Monoclinic Ba2SrMgSe2S2 from first principles

Ba2SrMgSe2S2 was modelled from Ba2SrCaS4 (P2/m) by replacing Ca by Mg, then making a 1 + 1 superlattice of S and Se (100) planes (on the ordered crystal's own axes).

The geometry is from HSE06 (VASP, 520 eV cutoff) under symmetry constraints. Values from r2SCAN (VASP) and the machine-learned potential MACE-MPA-0 follow a separate relaxation.

Computing times, on virtual CPUs of a shared Intel Xeon server
Method | k-points | One run
HSE06 (VASP) | 4×2×2 | not given
r2SCAN (VASP) | 6×4×4 | not given
GLLB-SC (GPAW) | 6×4×4 | 4.2 min on 2 CPUs
HSE12 (VASP) | 4×2×2 | not given
MACE-MPA-0 | n/a | under 1 s on 1 CPU
One run is the wall time to compute the 8-atom cell from scratch, at fixed geometry with those k-points, plus any analysis of its bands, orbitals and charges, which differs between methods. Semilocal runs correct the energies, forces and stresses of HSE06 (VASP) for a coarse k-mesh, and a single run's time leaves them out.

A machine-learned potential finds that this structure, once disturbed, distorts and gains at least 6 meV per atom. The formation energy's elemental references include the S8 molecule. The HSE06 k-mesh is coarse, which can put its gap about 0.05 eV off.

The crystal is monoclinic (Pm). Its primitive cell in extended XYZ format, in Å:
8
Lattice="-4.3533 0 0 0 2.5031 -7.094 0 -7.534 0.0007" pbc="T T T"
Se 0 -0.194 -5.288
Se -2.177 -3.575 -5.138
S 0 -4.796 -1.837
S -2.177 -1.432 -1.924
Mg 0 -2.583 -3.465
Sr -2.177 -3.746 -0.088
Ba 0 -0.008 -0.044
Ba -2.177 -6.293 -3.495

Property | HSE06 | r2SCAN | MACE-MPA-0
Band gap (eV) | 2.78 | 2.28 | n/a
Formation energy (eV/atom) | −1.972 | −2.081 | −1.791
Volume per atom (Å³) | 29.08 | 29.28 | 29.80
Harmonic-mean electron mass (m_e) | 0.434 | 0.450 | n/a
Harmonic-mean hole mass (m_e) | 0.53 | 0.55 | n/a

In HSE06 the gap is indirect; the valence edge is mainly Se p and S p; the conduction edge is mainly Ba d and Sr d. GLLB-SC in the program GPAW disagrees on the band gap, giving 3.86 eV.

At 0 K, MACE-MPA-0 finds a vibration that is very soft or unstable.